Relaxed structures: MoAl4

In MoAl4, every Mo atom was replaced by Ti, Nb or W. Each began in the structure of MoAl4, and the atoms and the lattice relaxed within its symmetry.

MoAl4 (I4/m), relaxed in PBEsol (our DFT code):
{"group": "I4/m", "cell": {"a": 6.551, "c": 3.51}, "sites": [["Al", "8h", 0.1062, 0.7039, 0.5], ["Mo", "2a", 0, 0, 0]]}

MoAl4 (I4/m), relaxed in LDA (GPAW):
{"group": "I4/m", "cell": {"a": 6.499, "c": 3.493}, "sites": [["Al", "8h", 0.1063, 0.7035, 0.5], ["Mo", "2a", 0, 0, 0]]}

MoAl4 (I4/m), relaxed in r2SCAN+D3(BJ)-ATM+SOC (our DFT code):
{"group": "I4/m", "cell": {"a": 6.533, "c": 3.493}, "sites": [["Al", "8h", 0.1054, 0.7034, 0.5], ["Mo", "2a", 0, 0, 0]]}

MoAl4 (I4/m), relaxed in mBEEF (VASP):
{"group": "I4/m", "cell": {"a": 6.549, "c": 3.489}, "sites": [["Al", "8h", 0.1059, 0.7043, 0.5], ["Mo", "2a", 0, 0, 0]]}

MoAl4 (I4/m), relaxed in HSE06 (our DFT code):
{"group": "I4/m", "cell": {"a": 6.574, "c": 3.491}, "sites": [["Al", "8h", 0.1059, 0.7058, 0.5], ["Mo", "2a", 0, 0, 0]]}

MoAl4 (I4/m), relaxed in optB88-vdW (CP2K):
{"group": "I4/m", "cell": {"a": 6.594, "c": 3.551}, "sites": [["Al", "8h", 0.1077, 0.7031, 0.5], ["Mo", "2a", 0, 0, 0]]}

TiAl4 (I4/m), relaxed in r2SCAN (our DFT code):
{"group": "I4/m", "cell": {"a": 6.452, "c": 3.813}, "sites": [["Al", "8h", 0.1061, 0.7037, 0.5], ["Ti", "2a", 0, 0, 0]]}

TiAl4 (I4/m), relaxed in LDA (GPAW):
{"group": "I4/m", "cell": {"a": 6.406, "c": 3.772}, "sites": [["Al", "8h", 0.1065, 0.7045, 0.5], ["Ti", "2a", 0, 0, 0]]}

TiAl4 (I4/m), relaxed in r2SCAN+D3(BJ)-ATM+SOC (our DFT code):
{"group": "I4/m", "cell": {"a": 6.423, "c": 3.796}, "sites": [["Al", "8h", 0.1056, 0.7034, 0.5], ["Ti", "2a", 0, 0, 0]]}

TiAl4 (I4/m), relaxed in mBEEF (VASP):
{"group": "I4/m", "cell": {"a": 6.432, "c": 3.828}, "sites": [["Al", "8h", 0.1076, 0.7059, 0.5], ["Ti", "2a", 0, 0, 0]]}

TiAl4 (I4/m), relaxed in HSE06 (our DFT code):
{"group": "I4/m", "cell": {"a": 6.461, "c": 3.836}, "sites": [["Al", "8h", 0.1091, 0.7061, 0.5], ["Ti", "2a", 0, 0, 0]]}

NbAl4 (I4/m), relaxed in PBEsol (our DFT code):
{"group": "I4/m", "cell": {"a": 6.555, "c": 3.723}, "sites": [["Al", "8h", 0.1095, 0.703, 0.5], ["Nb", "2a", 0, 0, 0]]}

NbAl4 (I4/m), relaxed in LDA (GPAW):
{"group": "I4/m", "cell": {"a": 6.51, "c": 3.695}, "sites": [["Al", "8h", 0.1096, 0.7031, 0.5], ["Nb", "2a", 0, 0, 0]]}

NbAl4 (I4/m), relaxed in r2SCAN+D3(BJ)-ATM+SOC (our DFT code):
{"group": "I4/m", "cell": {"a": 6.523, "c": 3.724}, "sites": [["Al", "8h", 0.1083, 0.7025, 0.5], ["Nb", "2a", 0, 0, 0]]}

NbAl4 (I4/m), relaxed in mBEEF (VASP):
{"group": "I4/m", "cell": {"a": 6.531, "c": 3.729}, "sites": [["Al", "8h", 0.1096, 0.7045, 0.5], ["Nb", "2a", 0, 0, 0]]}

NbAl4 (I4/m), relaxed in HSE06 (our DFT code):
{"group": "I4/m", "cell": {"a": 6.558, "c": 3.75}, "sites": [["Al", "8h", 0.1103, 0.7056, 0.5], ["Nb", "2a", 0, 0, 0]]}

NbAl4 (I4/m), relaxed in optB88-vdW (CP2K):
{"group": "I4/m", "cell": {"a": 6.614, "c": 3.765}, "sites": [["Al", "8h", 0.1117, 0.704, 0.5], ["Nb", "2a", 0, 0, 0]]}

WAl4 (I4/m), relaxed in r2SCAN (our DFT code):
{"group": "I4/m", "cell": {"a": 6.524, "c": 3.548}, "sites": [["Al", "8h", 0.1083, 0.703, 0.5], ["W", "2a", 0, 0, 0]]}

WAl4 (I4/m), relaxed in PBEsol (our DFT code):
{"group": "I4/m", "cell": {"a": 6.521, "c": 3.553}, "sites": [["Al", "8h", 0.1088, 0.703, 0.5], ["W", "2a", 0, 0, 0]]}

WAl4 (I4/m), relaxed in LDA (GPAW):
{"group": "I4/m", "cell": {"a": 6.474, "c": 3.528}, "sites": [["Al", "8h", 0.1088, 0.7027, 0.5], ["W", "2a", 0, 0, 0]]}

WAl4 (I4/m), relaxed in r2SCAN+D3(BJ)-ATM+SOC (our DFT code):
{"group": "I4/m", "cell": {"a": 6.497, "c": 3.539}, "sites": [["Al", "8h", 0.1081, 0.7025, 0.5], ["W", "2a", 0, 0, 0]]}

WAl4 (I4/m), relaxed in mBEEF (VASP):
{"group": "I4/m", "cell": {"a": 6.499, "c": 3.535}, "sites": [["Al", "8h", 0.1087, 0.7035, 0.5], ["W", "2a", 0, 0, 0]]}

WAl4 (I4/m), relaxed in HSE06 (our DFT code):
{"group": "I4/m", "cell": {"a": 6.546, "c": 3.54}, "sites": [["Al", "8h", 0.1095, 0.7044, 0.5], ["W", "2a", 0, 0, 0]]}
